Relaxed structures from a DFT study of B on N's site in AlN (P63mc)

They can include metastable forms and reference structures, such as a clean host or a free molecule. Learned potentials proposed many of the starting structures, and made any amorphous part.

A periodic cell (Al32BN31, charge -2), relaxed in r2SCAN:
64
Lattice="7.7677 2.6908 -4.9791 -1.5535 8.0724 -4.9791 7.7677 2.6908 4.9791" pbc="T T T"
N 4.61 9.814 -8.052
N 7.831 9.805 -8.053
Al 6.218 9.011 -7.47
Al 3.09 8.952 -7.448
N 7.759 6.296 -5.642
N 3.102 8.948 -5.552
N 9.342 8.949 -5.555
N 6.218 8.979 -5.568
N 10.903 11.655 -5.555
N 4.662 6.28 -5.549
Al 4.673 4.473 -4.977
Al 0.008 7.206 -4.966
Al 6.232 7.173 -4.977
Al 9.292 7.151 -4.963
Al 4.652 9.849 -4.958
Al 7.785 9.844 -4.961
Al 10.883 9.863 -4.971
Al 12.435 12.598 -4.963
Al 7.763 4.488 -4.933
Al 3.115 7.172 -4.946
N 1.559 4.47 -3.07
N 4.584 4.466 -3.078
N 10.962 4.464 -3.074
N 3.137 7.16 -3.05
N 9.341 7.248 -3.072
N 12.393 7.195 -3.063
N 6.193 7.254 -3.078
N 4.678 9.871 -3.07
N 7.773 9.864 -3.068
N 10.871 9.87 -3.072
N 13.95 9.889 -3.063
B 7.772 4.484 -2.951
Al 9.39 3.549 -2.456
Al 3.079 3.571 -2.466
Al 6.154 3.554 -2.456
Al 1.588 6.244 -2.471
Al 4.712 6.251 -2.49
Al 7.77 6.349 -2.456
Al 10.843 6.257 -2.491
Al 3.157 8.96 -2.471
Al 6.218 9.004 -2.467
Al 9.329 8.996 -2.469
Al 12.419 8.977 -2.472
N 1.565 0.893 -0.662
N 13.963 6.281 -0.662
N 3.083 3.575 -0.567
N 4.672 6.274 -0.581
N 10.87 6.274 -0.589
N 6.215 9 -0.567
N 9.338 8.986 -0.573
N 6.122 3.54 -0.525
N 9.411 3.537 -0.524
N 7.765 6.384 -0.524
Al 7.766 4.488 -0.272
Al 3.086 1.775 0.014
Al 4.629 4.48 0.028
Al 10.903 4.483 0.018
Al 6.203 7.209 0.028
Al 9.333 7.194 0.022
N 7.755 4.493 1.781
N 10.882 4.485 1.911
Al 6.217 3.612 2.425
Al 9.291 3.608 2.426
Al 7.75 6.266 2.426

A periodic cell (Al32BN31, atomic moments summing to 1.1 μB), relaxed in r2SCAN:
64
Lattice="7.7677 2.6908 -4.9791 -1.5535 8.0724 -4.9791 7.7677 2.6908 4.9791" pbc="T T T"
N 7.815 9.801 -8.063
N 4.646 9.878 -8.042
Al 3.103 8.96 -7.461
Al 6.219 8.993 -7.462
N 4.664 6.278 -5.55
N 7.765 6.279 -5.594
N 3.121 8.959 -5.567
N 6.219 8.973 -5.568
N 9.332 8.954 -5.556
N 10.894 11.659 -5.558
Al 7.821 4.452 -5.117
Al 4.662 4.485 -4.974
Al 0.02 7.169 -4.98
Al 3.113 7.174 -4.964
Al 6.217 7.176 -4.974
Al 9.305 7.16 -4.962
Al 4.664 9.852 -4.963
Al 7.774 9.85 -4.98
Al 10.877 9.866 -4.974
Al 12.434 12.577 -4.963
N 1.548 4.469 -3.071
N 4.58 4.49 -3.076
N 10.954 4.479 -3.084
N 3.111 7.174 -3.065
N 6.168 7.248 -3.076
N 9.305 7.187 -3.062
N 12.404 7.19 -3.059
N 4.671 9.884 -3.072
N 7.776 9.859 -3.087
N 10.876 9.868 -3.076
N 13.958 9.884 -3.058
B 7.785 4.485 -3.037
Al 9.465 3.503 -2.502
Al 3.071 3.571 -2.473
Al 1.584 6.242 -2.474
Al 4.663 6.279 -2.484
Al 10.857 6.266 -2.483
Al 3.154 8.964 -2.476
Al 6.21 9.014 -2.475
Al 9.33 8.981 -2.481
Al 12.42 8.976 -2.468
Al 6.07 3.584 -2.411
Al 7.697 6.413 -2.407
N 1.611 0.865 -0.66
N 3.095 3.579 -0.572
N 9.348 3.574 -0.585
N 4.664 6.279 -0.582
N 10.876 6.274 -0.589
N 13.978 6.28 -0.614
N 6.218 8.987 -0.573
N 9.34 8.965 -0.588
N 6.173 3.576 -0.528
N 7.758 6.327 -0.524
Al 7.765 4.49 -0.057
Al 3.122 1.783 -0.001
Al 4.631 4.496 0.032
Al 10.894 4.488 -0.002
Al 6.191 7.199 0.033
Al 9.338 7.183 0.018
N 7.769 4.486 1.877
N 10.886 4.485 1.891
Al 9.336 3.581 2.437
Al 6.202 3.602 2.459
Al 7.752 6.284 2.458

A periodic cell (Al32BN31, charge +2), relaxed in r2SCAN:
64
Lattice="7.7677 2.6908 -4.9791 -1.5535 8.0724 -4.9791 7.7677 2.6908 4.9791" pbc="T T T"
N 7.712 9.871 -8.059
N 4.621 9.856 -8.038
Al 6.166 8.955 -7.445
N 7.692 6.346 -5.652
N 10.845 11.677 -5.566
N 4.62 6.281 -5.546
N 3.071 8.962 -5.532
N 6.162 8.976 -5.55
N 9.294 8.955 -5.549
Al 7.949 4.587 -5.075
Al 9.287 7.134 -5.093
Al 3.06 7.161 -4.973
Al 6.169 7.18 -4.987
Al 7.731 9.814 -4.957
Al 10.84 9.867 -4.971
Al 12.42 12.58 -4.962
Al 4.708 4.513 -4.921
Al 4.618 9.855 -4.936
B 9.347 5.403 -3.534
N 1.529 4.491 -3.057
N 10.652 4.613 -3.078
N 9.321 6.933 -3.076
N 6.174 7.139 -3.074
N 3.037 7.203 -3.067
N 7.735 9.777 -3.084
N 10.828 9.822 -3.067
N 13.931 9.879 -3.081
N 4.652 4.501 -3.044
N 12.454 7.184 -3.038
N 4.6 9.88 -3.033
Al 3.085 3.582 -2.507
Al 1.51 6.277 -2.471
Al 4.596 6.288 -2.462
Al 6.162 8.947 -2.471
Al 9.286 8.926 -2.483
Al 3.062 8.974 -2.468
Al 12.412 8.983 -2.46
Al 10.836 11.624 -2.459
Al 6.092 3.524 -2.396
Al 9.208 3.499 -2.361
Al 7.625 6.241 -2.359
Al 11 6.35 -2.318
N 1.574 0.792 -0.679
N 3.12 3.598 -0.621
N 4.621 6.279 -0.572
N 9.295 8.915 -0.602
N 6.172 8.952 -0.583
N 6.181 3.579 -0.536
N 9.301 3.566 -0.514
N 7.737 6.268 -0.516
N 10.899 6.279 -0.491
N 14.066 6.334 -0.487
Al 3.04 1.79 -0.108
Al 4.631 4.496 0.03
Al 7.732 4.464 0.045
Al 6.154 7.183 0.026
Al 9.309 7.163 0.045
Al 7.735 9.824 -0.021
Al 10.866 4.473 0.052
N 7.766 4.472 1.925
N 10.858 4.466 1.928
Al 9.312 3.523 2.44
Al 7.721 6.29 2.442
Al 6.242 3.599 2.56

A periodic cell (Al32BN31, charge +4), relaxed in r2SCAN:
64
Lattice="7.7677 2.6908 -4.9791 -1.5535 8.0724 -4.9791 7.7677 2.6908 4.9791" pbc="T T T"
N 4.629 9.834 -8.051
N 7.723 9.855 -8.06
Al 6.182 8.945 -7.44
N 7.742 6.287 -5.575
N 6.186 8.962 -5.55
N 10.822 11.672 -5.579
N 4.636 6.271 -5.55
N 3.091 8.951 -5.547
N 9.289 8.969 -5.548
Al 7.776 4.484 -5.271
Al 9.309 7.178 -5.129
Al 3.078 7.152 -4.972
Al 6.176 7.173 -4.98
Al 4.644 9.838 -4.95
Al 10.843 9.865 -4.976
Al 12.4 12.546 -4.975
Al 4.672 4.513 -4.922
Al 7.729 9.822 -4.942
B 9.371 5.415 -3.241
N 1.519 4.488 -3.051
N 10.636 4.656 -3.1
N 9.336 6.894 -3.102
N 3.041 7.193 -3.073
N 6.162 7.165 -3.077
N 12.468 7.202 -3.071
N 7.742 9.81 -3.06
N 10.849 9.821 -3.075
N 4.608 9.875 -3.062
N 13.957 9.872 -3.06
N 4.634 4.503 -3.048
Al 3.058 3.582 -2.507
Al 1.521 6.27 -2.476
Al 4.601 6.293 -2.458
Al 3.122 8.941 -2.465
Al 6.163 8.97 -2.465
Al 9.304 9.013 -2.461
Al 12.431 8.99 -2.463
Al 10.843 11.602 -2.474
Al 5.915 3.415 -2.367
Al 9.333 3.433 -2.35
Al 7.624 6.389 -2.353
Al 11.058 6.398 -2.311
N 1.555 0.863 -0.604
N 3.103 3.59 -0.611
N 6.199 3.582 -0.57
N 4.625 6.287 -0.577
N 9.292 8.927 -0.6
N 6.175 8.961 -0.581
N 9.289 3.572 -0.532
N 7.729 6.263 -0.538
N 10.879 6.286 -0.503
N 13.969 6.278 -0.548
Al 3.101 1.79 -0.157
Al 4.631 4.513 0.014
Al 6.152 7.187 0.041
Al 9.298 7.17 0.049
Al 7.73 9.834 -0.008
Al 7.737 4.473 0.053
Al 10.859 4.48 0.054
N 7.763 4.47 1.947
N 10.863 4.465 1.937
Al 9.316 3.546 2.462
Al 6.215 3.58 2.502
Al 7.729 6.287 2.463

A periodic cell (Al32BN31, charge -1, atomic moments summing to 0.6 μB), relaxed in r2SCAN:
64
Lattice="7.7677 2.6908 -4.9791 -1.5535 8.0724 -4.9791 7.7677 2.6908 4.9791" pbc="T T T"
N 7.82 9.831 -8.056
N 4.639 9.867 -8.057
Al 6.224 9.007 -7.471
N 4.663 6.28 -5.56
N 7.759 6.267 -5.618
N 9.338 8.944 -5.56
N 3.115 8.96 -5.573
N 6.225 8.969 -5.575
N 10.899 11.652 -5.566
Al 7.757 4.428 -5.046
Al 9.294 7.145 -4.968
Al 0.014 7.196 -4.976
Al 3.116 7.18 -4.966
Al 6.23 7.165 -4.977
Al 7.785 9.842 -4.973
Al 4.666 9.856 -4.987
Al 10.879 9.861 -4.98
Al 12.432 12.586 -4.979
N 1.548 4.478 -3.068
N 4.565 4.49 -3.095
N 10.976 4.481 -3.091
N 3.122 7.174 -3.068
N 6.196 7.233 -3.075
N 9.314 7.202 -3.07
N 12.401 7.197 -3.085
N 4.685 9.87 -3.098
N 7.779 9.855 -3.084
N 10.874 9.871 -3.081
N 13.953 9.893 -3.062
B 7.802 4.484 -3.039
Al 3.069 3.575 -2.475
Al 6.106 3.61 -2.487
Al 9.449 3.567 -2.464
Al 1.582 6.254 -2.477
Al 4.681 6.273 -2.497
Al 10.856 6.266 -2.498
Al 3.164 8.966 -2.486
Al 6.221 9.002 -2.48
Al 9.329 8.982 -2.481
Al 12.422 8.977 -2.479
Al 10.871 11.655 -2.487
Al 7.737 6.357 -2.389
N 1.585 0.878 -0.679
N 13.941 6.262 -0.681
N 3.092 3.577 -0.578
N 6.166 3.569 -0.569
N 4.669 6.281 -0.593
N 10.865 6.275 -0.599
N 6.217 8.994 -0.577
N 9.339 8.979 -0.584
N 9.389 3.551 -0.542
N 7.761 6.361 -0.5
Al 7.777 4.493 -0.149
Al 3.101 1.778 -0.007
Al 4.637 4.49 0.007
Al 10.905 4.487 0.006
Al 6.194 7.21 0.032
Al 9.337 7.196 0.024
Al 12.428 7.17 -0.016
N 7.762 4.486 1.821
N 10.889 4.49 1.895
Al 6.205 3.598 2.417
Al 9.318 3.59 2.419
Al 7.749 6.272 2.44

A periodic cell (Al32BN31, charge +1, atomic moments summing to 1.7 μB), relaxed in r2SCAN:
64
Lattice="7.7677 2.6908 -4.9791 -1.5535 8.0724 -4.9791 7.7677 2.6908 4.9791" pbc="T T T"
N 4.645 9.839 -8.054
N 7.791 9.835 -8.053
Al 6.217 8.975 -7.456
N 4.663 6.279 -5.554
N 7.767 6.308 -5.604
N 3.111 8.965 -5.56
N 6.217 8.972 -5.562
N 9.327 8.966 -5.562
N 10.882 11.659 -5.563
Al 7.769 4.486 -5.236
Al 4.659 4.488 -4.979
Al 0.007 7.175 -4.976
Al 3.11 7.175 -4.966
Al 6.212 7.178 -4.979
Al 9.319 7.176 -4.976
Al 4.662 9.846 -4.964
Al 7.772 9.841 -4.96
Al 10.876 9.867 -4.977
Al 12.429 12.561 -4.976
N 1.554 4.48 -3.077
N 4.622 4.484 -3.075
B 7.769 4.486 -3.097
N 10.916 4.483 -3.074
N 3.114 7.173 -3.067
N 6.197 7.213 -3.074
N 9.338 7.205 -3.074
N 12.411 7.186 -3.07
N 4.667 9.871 -3.077
N 7.774 9.858 -3.07
N 10.881 9.864 -3.079
N 13.966 9.879 -3.07
Al 3.078 3.579 -2.474
Al 1.58 6.254 -2.477
Al 4.665 6.278 -2.48
Al 10.873 6.276 -2.477
Al 3.143 8.961 -2.478
Al 6.209 9.002 -2.474
Al 9.339 8.995 -2.475
Al 12.427 8.972 -2.474
Al 10.863 11.634 -2.475
Al 6.046 3.494 -2.409
Al 9.496 3.489 -2.408
Al 7.766 6.474 -2.409
N 1.581 0.883 -0.624
N 3.101 3.583 -0.577
N 4.663 6.279 -0.585
N 10.876 6.277 -0.583
N 13.957 6.267 -0.625
N 6.217 8.98 -0.577
N 9.328 8.971 -0.581
N 6.192 3.58 -0.545
N 9.343 3.577 -0.543
N 7.765 6.304 -0.545
Al 3.113 1.791 0.003
Al 4.636 4.499 0.022
Al 7.766 4.487 -0.015
Al 10.901 4.496 0.019
Al 6.191 7.193 0.022
Al 9.342 7.187 0.015
N 7.765 4.488 1.909
N 10.887 4.487 1.909
Al 6.191 3.588 2.449
Al 7.757 6.302 2.449
Al 9.337 3.58 2.451

A periodic cell (Al32BN31, charge +3, atomic moments summing to 0.5 μB), relaxed in r2SCAN:
64
Lattice="7.7677 2.6908 -4.9791 -1.5535 8.0724 -4.9791 7.7677 2.6908 4.9791" pbc="T T T"
N 7.718 9.863 -8.058
N 4.625 9.841 -8.045
Al 6.176 8.948 -7.44
N 7.72 6.317 -5.611
N 9.292 8.967 -5.551
N 10.833 11.676 -5.572
N 4.629 6.276 -5.547
N 3.085 8.956 -5.543
N 6.176 8.969 -5.548
Al 7.859 4.535 -5.14
Al 9.298 7.164 -5.107
Al 3.072 7.157 -4.971
Al 6.174 7.176 -4.982
Al 10.843 9.866 -4.973
Al 12.413 12.56 -4.97
Al 4.685 4.512 -4.926
Al 4.634 9.846 -4.944
Al 7.731 9.82 -4.947
B 9.339 5.399 -3.427
N 1.521 4.488 -3.055
N 10.655 4.627 -3.101
N 9.324 6.925 -3.098
N 3.042 7.197 -3.069
N 6.169 7.154 -3.072
N 12.455 7.188 -3.051
N 7.741 9.798 -3.069
N 10.839 9.819 -3.071
N 13.945 9.873 -3.067
N 4.636 4.501 -3.049
N 4.606 9.88 -3.048
Al 3.064 3.579 -2.505
Al 1.517 6.273 -2.474
Al 4.6 6.29 -2.459
Al 3.094 8.959 -2.468
Al 6.164 8.962 -2.467
Al 9.295 8.964 -2.472
Al 12.42 8.983 -2.46
Al 10.838 11.609 -2.468
Al 5.977 3.455 -2.382
Al 9.302 3.463 -2.355
Al 7.636 6.34 -2.354
Al 11.014 6.363 -2.325
N 1.566 0.833 -0.637
N 3.107 3.592 -0.614
N 6.191 3.582 -0.561
N 4.623 6.282 -0.574
N 9.294 8.922 -0.6
N 6.177 8.956 -0.581
N 9.295 3.569 -0.527
N 7.732 6.267 -0.529
N 10.886 6.281 -0.506
N 14.02 6.307 -0.512
Al 3.08 1.788 -0.124
Al 4.629 4.503 0.024
Al 7.736 4.47 0.047
Al 6.152 7.185 0.037
Al 9.304 7.167 0.047
Al 7.735 9.832 -0.014
Al 10.862 4.478 0.053
N 7.762 4.472 1.928
N 10.859 4.464 1.931
Al 9.309 3.539 2.458
Al 6.23 3.594 2.535
Al 7.724 6.285 2.459

A periodic cell (Al32BN31, charge +4), relaxed in r2SCAN:
64
Lattice="7.7677 2.6908 -4.9791 -1.5535 8.0724 -4.9791 7.7677 2.6908 4.9791" pbc="T T T"
N 4.64 10.142 -8.085
N 7.802 9.911 -8.03
Al 6.27 9.031 -7.465
Al 3.1 9.008 -7.422
Al 7.782 4.497 -5.566
N 7.78 6.318 -5.559
N 4.691 6.365 -5.564
N 6.228 9.008 -5.576
N 10.897 11.646 -5.56
N 3.132 9.008 -5.542
N 9.344 8.97 -5.544
Al 12.497 12.42 -5.158
Al 3.118 7.21 -4.962
Al 6.251 7.207 -4.959
Al 7.806 9.863 -4.952
Al 10.886 9.862 -4.969
Al 0.054 7.186 -4.948
Al 9.336 7.187 -4.948
Al 4.687 9.784 -4.901
B 5.741 3.326 -3.799
N 4.892 4.325 -3.085
N 1.626 4.508 -3.051
N 3.16 7.15 -3.069
N 6.273 7.154 -3.063
N 9.342 7.169 -3.052
N 7.806 9.86 -3.067
N 10.916 9.928 -3.072
N 13.992 9.944 -3.073
N 10.891 4.491 -3.046
N 12.414 7.226 -2.973
N 4.695 9.821 -2.996
Al 0.032 3.723 -2.471
Al 1.602 6.294 -2.453
Al 4.722 6.293 -2.496
Al 10.865 6.271 -2.457
Al 3.115 8.936 -2.47
Al 6.292 8.951 -2.474
Al 9.369 8.985 -2.472
Al 12.453 9.058 -2.475
Al 3.131 3.563 -2.435
Al 9.405 3.582 -2.393
Al 7.818 6.346 -2.392
Al 6.594 3.821 -1.981
N 1.592 0.893 -0.568
N 3.134 3.604 -0.556
N 4.696 6.268 -0.599
N 10.88 6.285 -0.566
N 6.301 8.947 -0.585
N 9.363 8.992 -0.576
N 9.36 3.605 -0.503
N 7.813 6.287 -0.496
N 6.276 3.627 -0.184
N 13.941 6.256 -0.211
Al 12.352 7.296 -0.232
Al 3.122 1.815 0.039
Al 10.93 4.497 0.028
Al 6.242 7.173 0.02
Al 9.366 7.225 0.038
Al 4.593 4.548 0.087
Al 7.932 4.567 0.195
N 10.909 4.506 1.916
Al 6.206 3.576 2.006
N 7.807 4.516 2.143
Al 9.434 3.539 2.513

A periodic cell (Al32BN31, charge +3, atomic moments summing to 0.5 μB), relaxed in r2SCAN:
64
Lattice="7.7677 2.6908 -4.9791 -1.5535 8.0724 -4.9791 7.7677 2.6908 4.9791" pbc="T T T"
N 7.82 9.835 -8.093
N 4.726 9.889 -8.076
Al 6.266 8.989 -7.472
N 4.688 6.266 -5.593
N 7.794 6.266 -5.57
N 9.412 8.917 -5.607
N 3.164 8.97 -5.607
N 6.266 9 -5.598
N 10.968 11.613 -5.607
Al 7.811 4.463 -5.124
Al 9.354 7.138 -5
Al 3.14 7.16 -5.011
Al 6.23 7.191 -5.044
Al 4.71 9.844 -5.014
Al 7.853 9.816 -5.002
Al 10.92 9.843 -5.02
Al 12.48 12.553 -5.001
N 4.648 4.453 -3.166
N 6.239 7.208 -3.167
N 1.563 4.441 -3.134
N 10.931 4.46 -3.113
N 9.337 7.113 -3.096
N 12.45 7.146 -3.06
N 3.153 7.153 -3.105
N 7.831 9.848 -3.112
N 10.944 9.83 -3.141
N 4.706 9.885 -3.135
N 14.022 9.868 -3.061
Al 4.72 6.248 -2.651
Al 6.232 3.633 -2.636
Al 7.74 6.245 -2.638
Al 3.13 3.546 -2.544
Al 9.448 3.518 -2.518
Al 0.039 3.574 -2.49
Al 1.611 6.237 -2.533
Al 10.887 6.229 -2.492
Al 3.175 8.945 -2.532
Al 9.367 8.933 -2.528
Al 6.265 8.976 -2.544
Al 12.465 8.951 -2.489
Al 10.932 11.643 -2.528
B 6.308 5.332 -1.017
N 4.95 6.116 -0.679
N 1.603 0.872 -0.588
N 3.124 3.546 -0.631
N 9.407 3.541 -0.634
N 6.283 3.79 -0.642
N 7.63 6.123 -0.642
N 10.877 6.224 -0.619
N 14.008 6.267 -0.591
N 9.352 8.925 -0.628
N 6.262 8.981 -0.631
Al 12.426 7.159 -0.064
Al 3.154 1.76 -0.026
Al 10.964 4.441 -0.023
Al 9.368 7.149 -0.036
Al 7.823 9.848 -0.027
Al 4.575 4.386 0.084
Al 7.971 4.37 0.121
Al 6.259 7.305 0.084
N 10.925 4.445 1.867
N 7.829 4.452 1.946
Al 9.407 3.542 2.495
Al 6.248 3.565 2.489

A periodic cell (Al78BN77, charge -2), relaxed in r2SCAN:
156
Lattice="10.8748 2.6908 4.9791 6.2141 5.3816 -9.9581 -1.5535 8.0724 9.9581" pbc="T T T"
Al 7.829 6.249 -7.445
N 10.902 6.276 -5.567
N 4.566 6.23 -5.512
N 7.854 6.233 -5.511
Al 6.209 7.181 -5.274
Al 4.642 4.469 -4.971
Al 9.342 7.178 -4.975
Al 12.441 7.181 -4.982
N 6.202 7.184 -3.181
N 4.65 4.466 -3.071
N 7.755 4.473 -3.076
N 15.483 7.115 -3.083
N 9.326 7.189 -3.075
N 12.41 7.171 -3.081
N 7.77 9.885 -3.075
N 10.846 9.873 -3.092
N 13.895 9.856 -3.087
Al 4.671 6.29 -2.554
Al 7.736 6.296 -2.564
Al 6.204 8.956 -2.555
Al 3.095 3.582 -2.487
Al 6.205 3.583 -2.494
Al 10.862 6.281 -2.496
Al 13.958 6.259 -2.491
Al 15.474 8.94 -2.467
Al 9.306 8.977 -2.496
Al 12.389 8.968 -2.492
N 1.574 0.89 -0.642
N 3.095 3.585 -0.59
N 6.204 3.585 -0.596
N 4.658 6.28 -0.625
N 7.754 6.287 -0.638
N 10.867 6.279 -0.6
N 13.961 6.26 -0.594
N 6.206 8.972 -0.625
N 9.311 8.973 -0.598
N 12.395 8.97 -0.592
N 4.663 11.676 -0.589
N 7.77 11.664 -0.596
N 10.871 11.662 -0.596
N 13.978 11.664 -0.591
Al 3.091 1.787 0.012
Al 4.647 4.489 -0.013
Al 7.754 4.5 -0.028
Al 10.869 4.487 -0.014
Al 3.11 7.177 -0.019
Al 6.207 7.181 -0.033
Al 9.305 7.174 -0.031
Al 12.422 7.177 -0.01
Al 4.664 9.88 -0.012
Al 7.755 9.868 -0.019
Al 10.858 9.868 -0.003
Al 13.954 9.866 0.009
Al 6.216 12.582 0.012
Al 9.319 12.561 -0.003
N 3.195 1.783 1.897
N 4.655 4.49 1.889
N 7.758 4.495 1.867
N 10.872 4.485 1.87
N 1.582 4.568 1.895
N 3.123 7.205 1.883
N 6.213 7.179 1.877
N 9.313 7.168 1.866
N 12.428 7.176 1.882
N 7.779 9.842 1.883
N 4.669 9.881 1.89
N 10.871 9.862 1.895
N 13.959 9.879 1.909
N 6.272 12.496 1.898
N 9.342 12.547 1.898
N 12.427 12.561 1.892
N 15.513 12.578 1.909
B 0 1.797 2.031
Al 3.078 3.576 2.475
Al 6.211 3.593 2.476
Al 9.313 3.595 2.469
Al 1.568 6.319 2.483
Al 4.659 6.282 2.474
Al 7.765 6.28 2.477
Al 10.87 6.278 2.468
Al 3.116 8.991 2.474
Al 6.214 8.973 2.475
Al 9.324 8.951 2.479
Al 12.424 8.963 2.49
Al 7.793 11.631 2.487
Al 4.663 11.702 2.476
Al 10.884 11.654 2.487
Al 13.977 11.667 2.491
Al 9.36 14.346 2.491
Al 12.444 14.356 2.488
N 9.296 3.58 4.332
N 10.872 6.304 4.331
N 3.103 3.593 4.384
N 6.21 3.59 4.374
N -0.005 3.697 4.444
N 1.566 6.311 4.384
N 4.663 6.285 4.378
N 7.77 6.278 4.377
N 3.11 8.979 4.376
N 6.216 8.966 4.379
N 9.323 8.966 4.375
N 12.427 8.973 4.383
N 7.784 11.64 4.388
N 4.659 11.664 4.387
N 10.878 11.659 4.385
N 13.98 11.669 4.388
N 12.434 14.35 4.382
Al 1.558 4.511 4.984
Al 4.657 4.486 4.965
Al 7.779 4.478 4.984
Al 10.872 4.488 5.039
Al 3.115 7.189 4.973
Al 6.223 7.171 4.976
Al 9.336 7.164 4.985
Al 12.407 7.168 4.988
Al 1.548 9.861 4.97
Al 4.663 9.873 4.966
Al 7.775 9.855 4.973
Al 10.873 9.862 4.973
Al 6.226 12.543 4.984
Al 9.322 12.557 4.974
Al 12.428 12.562 4.977
Al 13.984 15.273 4.989
N -0.001 7.176 6.862
N 3.109 7.183 6.872
N 6.216 7.174 6.875
N 9.286 7.254 6.871
N 1.554 9.866 6.861
N 4.659 9.862 6.868
N 7.751 9.886 6.871
N 10.869 9.883 6.873
N 12.413 12.543 6.873
N 9.311 12.56 6.875
Al 1.551 6.289 7.468
Al 4.662 6.28 7.46
Al 7.796 6.262 7.457
Al 10.873 6.351 7.49
Al -0.003 8.971 7.454
Al 3.103 8.973 7.465
Al 6.213 8.966 7.458
Al 9.306 9.001 7.465
Al 7.753 11.669 7.462
Al 10.864 11.663 7.462
N 3.11 8.97 9.36
N 6.21 8.973 9.357
N 9.306 8.998 9.362
N 7.758 11.67 9.357
N 10.868 11.66 9.358
Al 6.213 7.177 9.948
Al 7.758 9.879 9.949
Al 10.871 9.866 9.95
Al 9.308 7.202 9.968
Al 4.657 9.867 9.955
N 4.689 9.868 11.849
N 7.771 9.871 11.839
Al 9.321 8.984 12.451

A periodic cell (Al78BN77, atomic moments summing to 1.1 μB), relaxed in r2SCAN:
156
Lattice="10.8748 2.6908 4.9791 6.2141 5.3816 -9.9581 -1.5535 8.0724 9.9581" pbc="T T T"
Al 7.911 6.195 -7.487
N 7.786 6.268 -5.573
N 10.884 6.277 -5.562
N 4.613 6.266 -5.503
Al 4.652 4.472 -4.954
Al 6.205 7.182 -5.026
Al 9.327 7.177 -4.973
Al 12.432 7.18 -4.97
N 4.655 4.48 -3.061
N 7.76 4.491 -3.074
N 6.209 7.179 -3.101
N 9.316 7.176 -3.074
N 12.417 7.177 -3.069
N 15.514 7.185 -3.059
N 7.765 9.866 -3.066
N 10.845 9.871 -3.078
N 13.9 9.877 -3.073
Al 3.103 3.584 -2.48
Al 6.21 3.589 -2.481
Al 4.662 6.282 -2.494
Al 7.754 6.286 -2.495
Al 10.866 6.278 -2.482
Al 13.967 6.274 -2.479
Al 6.207 8.967 -2.495
Al 9.309 8.967 -2.481
Al 12.378 8.97 -2.479
Al 15.384 8.966 -2.402
N 1.615 0.861 -0.659
N 3.101 3.583 -0.579
N 6.211 3.587 -0.583
N 4.658 6.279 -0.589
N 7.76 6.282 -0.592
N 10.87 6.277 -0.582
N 13.974 6.277 -0.584
N 6.209 8.97 -0.589
N 9.32 8.963 -0.584
N 12.412 8.97 -0.579
N 7.781 11.648 -0.591
N 4.661 11.669 -0.577
N 10.876 11.656 -0.585
N 13.975 11.663 -0.575
Al 3.127 1.784 -0.007
Al 1.545 4.476 0.019
Al 4.656 4.485 0.005
Al 7.759 4.492 0.002
Al 10.873 4.484 0.003
Al 3.106 7.175 0.004
Al 6.208 7.177 0.002
Al 9.314 7.173 0.001
Al 12.424 7.176 0.006
Al 4.66 9.871 0.007
Al 7.767 9.858 0.002
Al 10.864 9.866 0.012
Al 13.951 9.876 0.038
Al 6.232 12.544 -0.005
Al 9.326 12.554 0.002
Al 12.422 12.561 0.009
B 0.008 1.794 1.937
N 3.184 1.786 1.89
N 1.535 4.5 1.919
N 4.651 4.485 1.905
N 7.762 4.49 1.9
N 10.881 4.479 1.907
N 3.109 7.182 1.903
N 6.21 7.175 1.903
N 9.319 7.168 1.9
N 12.43 7.177 1.903
N 7.777 9.842 1.902
N 4.66 9.877 1.906
N 10.874 9.861 1.911
N 13.97 9.873 1.928
N 6.259 12.493 1.891
N 9.335 12.549 1.905
N 12.428 12.559 1.911
N 15.52 12.565 1.928
Al 3.093 3.578 2.492
Al 6.209 3.589 2.492
Al 9.312 3.586 2.475
Al 1.557 6.296 2.496
Al 4.658 6.278 2.494
Al 7.763 6.28 2.496
Al 10.876 6.282 2.476
Al 3.111 8.976 2.49
Al 6.212 8.97 2.493
Al 9.325 8.957 2.497
Al 12.424 8.966 2.508
Al 7.797 11.623 2.495
Al 4.663 11.678 2.494
Al 10.882 11.653 2.5
Al 13.975 11.664 2.513
Al 9.368 14.342 2.497
Al 12.44 14.352 2.503
N 3.1 3.586 4.393
N 6.212 3.588 4.391
N 9.318 3.586 4.373
N 1.558 6.286 4.392
N 4.66 6.28 4.392
N 7.767 6.278 4.396
N 10.876 6.279 4.373
N 3.111 8.973 4.387
N 6.215 8.97 4.392
N 9.322 8.965 4.396
N 12.425 8.963 4.406
N 4.657 11.667 4.395
N 7.773 11.655 4.394
N 10.877 11.658 4.4
N 13.978 11.664 4.407
N 12.434 14.354 4.404
N -0.014 3.638 4.455
Al 10.936 4.447 4.843
Al 1.561 4.498 5
Al 4.655 4.486 4.98
Al 7.767 4.487 4.988
Al 3.11 7.181 4.981
Al 6.212 7.176 4.986
Al 9.32 7.169 4.99
Al 1.559 9.867 4.974
Al 4.663 9.87 4.979
Al 7.767 9.864 4.986
Al 10.873 9.864 4.989
Al 6.216 12.552 4.986
Al 9.323 12.555 4.986
Al 12.427 12.56 4.992
Al 13.986 15.259 4.998
N 0.002 7.157 6.868
N 3.103 7.179 6.879
N 6.201 7.184 6.885
N 9.269 7.242 6.885
N 1.567 9.871 6.866
N 4.661 9.873 6.878
N 7.75 9.89 6.883
N 10.869 9.875 6.891
N 9.316 12.56 6.886
N 12.423 12.558 6.89
Al 0.027 8.951 7.425
Al 1.558 6.275 7.472
Al 4.653 6.281 7.472
Al 7.75 6.288 7.48
Al 3.114 8.971 7.466
Al 6.208 8.975 7.471
Al 9.296 9.011 7.478
Al 7.757 11.674 7.476
Al 10.87 11.666 7.477
Al 10.801 6.415 7.557
N 3.126 8.964 9.364
N 6.217 8.971 9.371
N 9.312 8.981 9.375
N 7.762 11.667 9.376
N 10.874 11.661 9.377
Al 9.296 7.196 9.996
Al 4.668 9.866 9.964
Al 7.762 9.873 9.965
Al 10.874 9.862 9.956
N 4.686 9.868 11.863
N 7.771 9.867 11.861
Al 9.321 8.976 12.461
